Monoclinic Sn6Si5Ge from first principles

This crystal was built from SnGe (Imm2; itself made from Ge by substitution) by replacing 83.3% of the Ge by Si in an ordered pattern.

Method
Structure relaxed by r2SCAN in our DFT code. Relaxed separately: the hybrid HSE06 (our DFT code) and PBEsol (our DFT code).

Computing times, on virtual CPUs of a shared AMD EPYC server
Method | k-points | One run
r2SCAN (our DFT code) | 5×5×4 | 3.3 min on 1 CPU
PBEsol (our DFT code) | 5×5×4 | 96 s on 1 CPU
SCAN+rVV10 (VASP) | 5×5×4 | not given
r2SCAN+D3(BJ) (our DFT code) | 5×5×4 | 1.9 min on 1 CPU
HSE06 (our DFT code) | 5×5×4 | 1.9 min on 6 CPUs
One run is the wall time to compute the 12-atom cell from scratch, at fixed geometry with those k-points, plus any analysis of its bands, orbitals and charges, which differs between methods.

Structure
data_Sn6Si5Ge
_symmetry_space_group_name_H-M 'Cm'
_symmetry_Int_Tables_number 8
_cell_length_a 7.397
_cell_length_b 12.69
_cell_length_c 7.399
_cell_angle_alpha 90
_cell_angle_beta 109.6
_cell_angle_gamma 90
loop_
_atom_site_label
_atom_site_fract_x
_atom_site_fract_y
_atom_site_fract_z
Si1 0.985 0 0.0151
Ge1 0.486 0 0.5141
Si2 0.3818 0.3422 0.1186
Si3 0.3805 0.1605 0.6191
Sn1 0.0077 0.325 0.9924
Sn2 0.0075 0.174 0.4923
Sn3 0.359 0 0.1346
Sn4 0.8651 0 0.6415

Properties
Method | Band gap (eV) | Formation energy (eV/atom) | Volume per atom (Å³) | Bulk modulus (GPa)
r2SCAN | 0.54 | 0.100 | 27.26 | n/a
HSE06 | 0.84 | 0.102 | 27.16 | 64
PBEsol | 0.26 | 0.092 | 26.99 | 60

In r2SCAN the gap is indirect; the valence edge is mainly Sn p and Si p.

Stability
At 0 K, r2SCAN finds no imaginary vibration at the zone centre. In r2SCAN it is unstable against its elements.